Relaxed structures: Cd2SeTe

In Cd2SeTe, one Se atom in 7 was replaced by As or I. All runs used one cell of 28 atoms, in which the atoms and the lattice relaxed.

As substituting for Se in Cd2SeTe (R3m), 1 in 7, relaxed in PBE:
{"group": "R3", "cell": {"a": 11.937, "c": 22.31}, "sites": [["As", "3a", 0, 0, 0.1253], ["Cd", "3a", 0, 0, 0.009], ["Cd", "3a", 0, 0, 0.4947], ["Cd", "9b", 0.0461, 0.229, 0.1599], ["Cd", "9b", 0.05, 0.2394, 0.6735], ["Cd", "9b", 0.1419, 0.7136, 0.494], ["Cd", "9b", 0.1437, 0.7138, 0.0062], ["Se", "9b", 0.0467, 0.2377, 0.7929], ["Se", "9b", 0.1437, 0.7144, 0.1259], ["Te", "3a", 0, 0, 0.6239], ["Te", "9b", 0.0479, 0.2401, 0.2905], ["Te", "9b", 0.1424, 0.7129, 0.6229]]}

I substituting for Se in Cd2SeTe (R3m), 1 in 7, relaxed in PBE:
{"group": "R3", "cell": {"a": 12.165, "c": 22.327}, "sites": [["Cd", "3a", 0, 0, 0.0099], ["Cd", "3a", 0, 0, 0.5055], ["Cd", "9b", 0.0438, 0.8058, 0.1724], ["Cd", "9b", 0.0502, 0.8104, 0.6618], ["Cd", "9b", 0.1155, 0.3945, 0.5012], ["Cd", "9b", 0.1428, 0.4315, 0.9941], ["I", "3a", 0, 0, 0.8738], ["Se", "9b", 0.044, 0.81, 0.5413], ["Se", "9b", 0.1444, 0.4347, 0.8738], ["Te", "3a", 0, 0, 0.3757], ["Te", "9b", 0.0504, 0.8068, 0.0427], ["Te", "9b", 0.1437, 0.4279, 0.3745]]}
